Relaxed structures: GeSi5

One point defect at a time was put into GeSi5: Si vacancy (site 1 of 3); Si vacancy (site 3 of 3); Ge vacancy. The perfect cell has 30 atoms. Its lattice was held, and the atoms relaxed.

A neutral Si vacancy (site 1 of 3) in GeSi5 (I-4m2), 30-atom cell, relaxed in PBEsol (VASP):
{"group": "I-4", "cell": {"a": 8.657, "c": 16.371}, "sites": [["Ge", "2c", 0, 0.5, 0.25], ["Ge", "8g", 0.1038, 0.201, 0.7497], ["Si", "4e", 0, 0, 0.3351], ["Si", "4f", 0, 0.5, 0.5826], ["Si", "8g", 0.091, 0.1784, 0.07], ["Si", "8g", 0.0932, 0.7051, 0.1604], ["Si", "8g", 0.0979, 0.2019, 0.417], ["Si", "8g", 0.0981, 0.7066, 0.8388], ["Si", "8g", 0.1058, 0.6988, 0.4997]]}

A neutral Si vacancy (site 3 of 3) in GeSi5 (I-4m2), 30-atom cell, relaxed in PBEsol (VASP):
29
Lattice="-7.7434 3.8717 0 3.8717 7.7434 0 5.8076 1.9359 -8.1854" pbc="T T T"
Ge 3.872 7.743 -8.176
Ge 3.459 3.854 -8.07
Ge 4.285 11.633 -8.07
Si 5.627 3.893 -6.809
Si 1.896 7.641 -6.767
Si 5.847 7.846 -6.767
Si 2.116 11.593 -6.809
Si 1.904 5.591 -5.521
Si -1.936 5.808 -5.466
Si 5.839 9.896 -5.521
Si 5.784 5.848 -5.45
Si 1.96 9.639 -5.45
Si -3.876 5.841 -4.121
Si 0.005 5.774 -4.121
Si 3.816 5.801 -4.124
Si 0 9.679 -4.108
Si 3.927 9.686 -4.124
Si -3.89 3.897 -2.766
Si 0.019 7.718 -2.766
Si -0.033 3.85 -2.724
Si 3.872 7.743 -2.735
Si -3.838 7.765 -2.724
Si -5.797 3.836 -1.382
Si -1.987 3.838 -1.365
Si 1.936 3.872 -1.405
Si -1.885 7.777 -1.365
Si 1.925 7.779 -1.382
Ge -5.895 5.802 0.001
Ge 2.024 5.814 0.001
